Computed properties of Sn4SSe2Te (Pmm2)

This crystal was modelled from Pb4SSe2Te (Pmm2; itself made from PbSe by substitution) by replacing Pb by Sn.

GPAW relaxed the cell in PBEsol, with GPAW's PBE PAW data sets, plane waves to 550 eV, Gaussian smearing of 0.1 eV. A copy was also relaxed with the machine-learned potential MACE-MPA-0.

Computing times, on virtual CPUs of a shared server
Method | k-points | One run
PBEsol (GPAW) | 6×4×3 | 2.1 min on 2 CPUs
r2SCAN (VASP) | 6×4×3 | not given
MACE-MPA-0 | n/a | under 1 s on 1 CPU
One run is the wall time to compute the 8-atom cell from scratch, at fixed geometry with those k-points, plus any analysis of its bands, orbitals and charges, which differs between methods.

A machine-learned potential finds that this structure, once disturbed, distorts and gains at least 10 meV per atom. The formation energy's elemental references include the S8 molecule.

The crystal is orthorhombic (Pmm2). Its primitive cell in extended XYZ format, in Å:
8
Lattice="4.208 0 0 0 -6.0085 0 0 0 -8.4885" pbc="T T T"
S 0 -3.004 -4.171
Se 0 -3.004 -8.415
Se 2.104 0 -6.317
Te 2.104 0 -2.074
Sn 0 0 -8.366
Sn 2.104 -3.004 -6.422
Sn 0 0 -4.336
Sn 2.104 -3.004 -2.341

The polar vibrations of monochalcogenides of Ge, Sn or Pb are sensitive to the pseudopotential, the basis and, with a narrow gap or none, the k-mesh. Under one functional, two programs can differ on them by tens of cm⁻¹, and even on whether the cell is stable, so a difference between methods needn't come from the functional. At 0 K, local-orbital WC in the program SIESTA finds it unstable, with imaginary vibration at the zone centre (down to 62i cm⁻¹).

Formation energy (eV/atom): PBEsol gives −0.380, MACE-MPA-0 gives −0.378
Volume per atom (Å³): PBEsol gives 26.83, MACE-MPA-0 gives 28.97
Highest TO phonon at Γ (cm⁻¹): MACE-MPA-0 gives 200

It has no band gap in PBEsol.